Crystal record: LaLuSi2O7 (C2)

This crystal was modelled from YLuSi2O7 (C2; itself made from Lu2Si2O7 by substitution) by replacing Y by La.

PBEsol: plane-wave DFT (VASP), gave the structure
HSE06@PBE: hybrid DFT (GPAW), at the PBEsol geometry
SevenNet-0: machine-learned potential, relaxed for itself
mBJ: DFT with a model potential (VASP), at the PBEsol geometry

Computing times, on virtual CPUs of a shared server
Method | k-points | One run
PBEsol (VASP) | 5×5×5 | not given
mBJ (VASP) | 5×5×5 | not given
HSE06@PBE (GPAW) | 3×3×3 | 3.1 min on 4 CPUs
SevenNet-0 | n/a | under 1 s on 1 CPU
One run is the wall time to compute the 11-atom cell from scratch, at fixed geometry with those k-points, plus any analysis of its bands, orbitals and charges, which differs between methods.

The crystal is monoclinic (C2). Its primitive cell in extended XYZ format, in Å:
11
Lattice="3.5116 -4.5157 0.0583 3.5116 4.5157 0.0583 -0.9631 0 4.6257" pbc="T T T"
O 1.241 -1.379 1.116
O 4.819 -1.379 3.627
O 4.455 1.286 3.689
O 1.606 1.286 1.053
O 3.03 -4.126 2.371
O 1.926 -0.024 3.371
O 4.134 -0.024 1.371
Si 4.953 0.016 2.779
Si 1.107 0.016 1.964
La 3.512 -1.884 0.058
Lu 3.512 1.694 0.058

La has 6 O at 2.34 to 2.55 Å; Lu has 6 O at 2.19 to 2.25 Å; Si has 4 O at 1.63 to 1.67 Å.

Property | Method and value
Band gap (eV) | PBEsol gives 4.65, HSE06@PBE gives 6.70, mBJ gives 5.03
Formation energy (eV/atom) | PBEsol gives −3.289, SevenNet-0 gives −3.281
Volume per atom (Å³) | PBEsol gives 13.38, SevenNet-0 gives 13.66
Bulk modulus (GPa) | SevenNet-0 gives 127
Harmonic-mean electron mass (m_e) | PBEsol gives 0.511

In PBEsol the gap is direct; the valence edge is mainly O p.

At 0 K, SevenNet-0 finds no imaginary vibration in a supercell of 22 atoms.